Relaxed structures: MoCr2Si6

One point defect at a time was put into MoCr2Si6: Si vacancy (next to 2 Cr, 3 Mo and 5 Si); Cr-on-Mo antisite. The perfect cell has 36 atoms. Its lattice was held, and the atoms relaxed.

A neutral Si vacancy (next to 2 Cr, 3 Mo and 5 Si) in MoCr2Si6 (C222), 36-atom cell, spin-polarized, relaxed in PBE (VASP):
35
Lattice="-4.5048 0 -6.4404 4.5048 0 -6.4404 -4.5048 -7.7547 0" pbc="T T T"
Cr -3.395 -5.827 -11.889
Cr -1.135 -1.927 -11.819
Si -4.373 -6.377 -9.661
Si -2.252 -2.716 -9.661
Si -0.012 -1.264 -9.661
Si -3.262 -4.569 -7.64
Si -3.38 -7.081 -7.491
Cr -5.633 -5.814 -7.501
Si -1.157 -3.25 -7.505
Cr -3.37 -1.927 -7.502
Cr 1.119 -1.933 -7.47
Si -1.086 -0.631 -7.484
Cr -1.109 -5.827 -7.432
Si -5.635 -3.274 -7.423
Si -3.375 -3.274 -5.458
Si -5.63 -7.081 -5.39
Si -1.074 -7.11 -5.374
Cr -3.376 -5.814 -5.38
Si -1.168 -4.516 -5.396
Si 1.157 -3.25 -5.375
Cr -1.119 -1.933 -5.411
Si -3.403 -0.658 -5.407
Si 1.086 -0.631 -5.397
Si -5.748 -4.569 -5.241
Mo -2.252 -7.745 -3.22
Si -4.637 -6.377 -3.219
Si -2.252 -5.183 -3.22
Mo -4.454 -3.841 -3.221
Mo -0.05 -3.841 -3.219
Si -2.252 -2.582 -3.22
Si 0.012 -1.264 -3.219
Mo -2.252 -0.048 -3.22
Si -3.431 -7.11 -1.067
Si -3.337 -4.516 -1.045
Si -1.102 -0.658 -1.034

A neutral Cr-on-Mo antisite in MoCr2Si6 (C222), 36-atom cell, relaxed in PBE (VASP):
{"group": "F222", "cell": {"a": 9.01, "b": 12.881, "c": 15.509}, "sites": [["Cr", "4c", 0.25, 0.25, 0.25], ["Cr", "16k", 0.1241, 0.0826, 0.6253], ["Cr", "16k", 0.1261, 0.0827, 0.1256], ["Mo", "4d", 0.25, 0.25, 0.75], ["Mo", "8f", 0, 0.2493, 0], ["Si", "8h", 0.25, 0.25, 0.0857], ["Si", "8h", 0.25, 0.25, 0.5833], ["Si", "16k", 0.0034, 0.2492, 0.168], ["Si", "16k", 0.1216, 0.08, 0.7916], ["Si", "16k", 0.1256, 0.0834, 0.2917], ["Si", "16k", 0.1271, 0.0807, 0.4574], ["Si", "16k", 0.1287, 0.0806, 0.9576]]}
